Relaxed structures: LaYNb2O8

In LaYNb2O8, one Nb atom in 4 (site 2 of 2) was replaced by Ti, Ta or Re. All runs used one cell of 24 atoms, in which the atoms and the lattice relaxed.

Ti substituting for Nb (site 2 of 2) in LaYNb2O8 (C2), 1 in 4, spin-polarized, relaxed in PBEsol:
24
Lattice="0.2488 -5.5869 3.8541 0.2488 5.5869 3.8541 -7.0954 0 -0.0146" pbc="T T T"
O -6.094 -0.373 0.778
Nb -0.825 1.124 0.962
O -2.651 -0.373 1.131
O -1.073 -2.281 2.604
O -4.596 3.303 2.553
O -0.582 0.323 2.688
Y -6.029 -1.462 2.867
Nb -2.49 -1.124 2.918
Y -2.467 4.125 2.896
O -4.333 0.323 3.117
O -3.9 -2.284 3.21
O -0.328 3.306 3.174
O -6.319 -3.252 4.394
O -2.785 2.342 4.407
O -2.234 -0.405 4.672
La -4.124 -4.157 4.808
Ti -4.124 1.184 4.808
La -0.576 1.478 4.816
O -6.013 -0.405 4.945
O -1.929 -3.252 5.223
O -5.462 2.342 5.21
O -3.914 0.323 6.5
Nb -5.757 -1.124 6.699
O -0.57 0.323 6.943

Ta substituting for Nb (site 2 of 2) in LaYNb2O8 (C2), 1 in 4, relaxed in PBEsol:
24
Lattice="0.2406 -5.5725 3.8862 0.2406 5.5725 3.8862 -7.1017 0 0.001" pbc="T T T"
O -6.098 -0.38 0.8
Nb -0.828 1.128 0.972
O -2.658 -0.38 1.145
O -1.063 -2.284 2.623
O -4.617 3.288 2.62
O -0.587 0.326 2.711
Y -6.028 -1.454 2.904
Nb -2.483 -1.139 2.91
Y -2.488 4.118 2.926
O -4.39 0.326 3.107
O -3.899 -2.284 3.211
O -0.352 3.288 3.207
O -6.338 -3.231 4.453
O -2.787 2.339 4.453
O -2.333 -0.368 4.683
La -4.138 -4.114 4.858
Ta -4.138 1.104 4.858
La -0.587 1.462 4.858
O -5.943 -0.368 5.033
O -1.938 -3.231 5.263
O -5.489 2.339 5.264
O -3.886 0.326 6.61
Nb -5.793 -1.139 6.807
O -0.587 0.326 7.005

Re substituting for Nb (site 2 of 2) in LaYNb2O8 (C2), 1 in 4, spin-polarized, relaxed in PBEsol:
24
Lattice="0.2508 -5.5728 3.9013 0.2508 5.5728 3.9013 -7.0346 0 -0.0216" pbc="T T T"
O -6.046 -0.374 0.799
Nb -0.817 1.105 0.973
O -2.622 -0.374 1.125
O -1.041 -2.287 2.615
O -4.574 3.308 2.589
O -0.596 0.318 2.731
Y -5.949 -1.479 2.883
Nb -2.439 -1.112 2.908
Y -2.468 4.094 2.942
O -4.288 0.344 3.103
O -3.843 -2.265 3.236
O -0.342 3.286 3.231
O -6.272 -3.232 4.444
O -2.79 2.331 4.453
O -2.331 -0.361 4.707
La -4.083 -4.089 4.863
Re -4.083 1.032 4.863
La -0.566 1.464 4.874
O -5.835 -0.361 5.019
O -1.895 -3.232 5.282
O -5.376 2.331 5.273
O -3.878 0.344 6.624
Nb -5.727 -1.112 6.818
O -0.536 0.318 7.017
